Relaxed structures: ZnS

The amount of Sb in ZnS was varied, by putting it in place of one S atom (site 4 of 5) in cells of 30 and 10 atoms. In each cell the atoms and the lattice relaxed.

Sb substituting for S (site 4 of 5) in ZnS (R3m), 6.67% Sb, spin-polarized, relaxed in PBEsol (VASP):
30
Lattice="0.0008 6.5921 -0.0001 -5.7101 -3.2967 0.0002 1.9029 1.0986 15.7422" pbc="T T T"
S -3.773 -0.02 2.266
S -0.001 0.039 2.266
S -1.936 3.276 2.277
Zn 0.003 4.396 2.935
Zn -3.809 -2.197 3.102
Zn -1.904 1.096 3.102
S -3.81 -2.199 5.486
S -1.906 1.096 5.486
Sb 0 4.394 5.45
Zn -2.048 -1.02 6.426
Zn -0.004 2.033 6.425
Zn -3.666 2.278 6.427
S -1.938 -1.079 8.741
S -3.772 2.217 8.743
S 0 2.158 8.741
Zn 0 4.395 9.433
Zn -3.807 -2.197 9.551
Zn -1.902 1.098 9.551
S -0.001 4.394 11.778
S -3.805 -2.194 11.856
S -1.899 1.098 11.856
Zn -3.819 0.014 12.602
Zn -1.89 3.303 12.602
Zn 0.007 6.574 12.602
S -3.812 0.019 14.925
S -1.913 3.29 14.925
S 0.015 6.578 14.924
Zn -3.808 -2.174 15.688
Zn -1.882 1.086 15.688
Zn -0.021 4.382 15.705

Sb substituting for S (site 4 of 5) in ZnS (R3m), 20% Sb, spin-polarized, relaxed in PBEsol (VASP):
10
Lattice="-1.9018 -3.294 0 3.8036 0 0 -1.9018 1.098 16.3747" pbc="T T T"
S 0 0 2.164
Zn 0 -2.196 2.957
Sb 0 -2.196 5.586
Zn 1.902 -1.098 6.982
S -1.902 -1.098 9.266
Zn 0 -2.196 10.04
S 0 -2.196 12.352
Zn 0 0 13.133
S 0 0 15.449
Zn 0 -2.196 16.225
